Relaxed structures: Al10Ge2O19

In Al10Ge2O19, one O atom in 38 (site 15 of 15) was replaced by N, F or P. All runs used one cell of 62 atoms, in which the atoms and the lattice relaxed.

P substituting for O (site 15 of 15) in Al10Ge2O19 (Cmc21), 1 in 38, spin-polarized, relaxed in r2SCAN+D3(BJ):
62
Lattice="5.8554 0 0 0 0.1094 7.8081 2.9277 -15.4041 -0.2177" pbc="T T T"
O 2.928 -13.415 0.003
Al 4.383 -9.72 0.039
Al 7.327 -9.72 0.039
O 5.855 -6.147 0.322
O 5.855 -3.075 0.272
O 2.928 -3.004 0.434
O 5.855 -10.654 0.643
O 2.928 -10.58 0.811
Al 5.855 -12.334 1.166
Al 5.855 -4.509 1.176
Al 2.928 -12.345 1.282
O 1.372 -0.94 1.375
O 4.483 -0.94 1.375
Ge 5.855 -7.55 1.539
O 4.358 -8.501 1.592
O 7.353 -8.501 1.592
Ge 2.928 -3.827 1.948
O 4.453 -12.546 2.132
O 7.258 -12.546 2.132
Al 2.928 -1.023 2.116
O 1.479 -4.815 2.153
O 4.377 -4.815 2.153
Al 5.855 -0.646 2.494
Al 2.928 -8.452 2.63
O 2.928 -14.458 3.149
O 5.855 -6.744 3.112
O 2.928 -2.552 3.137
O 2.928 -6.89 3.463
O 5.855 -2.023 3.528
P 5.855 -15.192 3.711
Al 4.295 -13.285 3.798
Al 7.416 -13.285 3.798
Al 1.439 -5.661 3.902
Al 4.417 -5.661 3.902
O 2.928 -12.098 4.215
O 2.928 -9.214 4.291
O 5.855 -12.17 4.382
O 2.928 -4.699 4.44
O 5.855 -4.713 4.559
Al 2.928 -2.972 4.923
Al 5.855 -2.913 4.962
Al 2.928 -10.765 5.26
Ge 2.928 -7.744 5.413
O 4.314 -13.921 5.543
O 7.397 -13.921 5.543
O 1.432 -6.782 5.502
O 4.423 -6.782 5.502
O 1.499 -2.691 5.862
O 4.356 -2.691 5.862
Al 5.855 -14.616 6.046
Ge 5.855 -11.722 6.063
O 4.419 -10.647 6.24
O 7.292 -10.647 6.24
Al 2.928 -14.369 6.512
Al 5.855 -6.882 6.523
O 5.855 -0.707 6.901
O 2.928 -8.602 6.969
O 2.928 -0.714 7.099
O 5.855 -12.951 7.337
O 5.855 -8.424 7.344
Al 1.402 -1.737 7.512
Al 4.453 -1.737 7.512
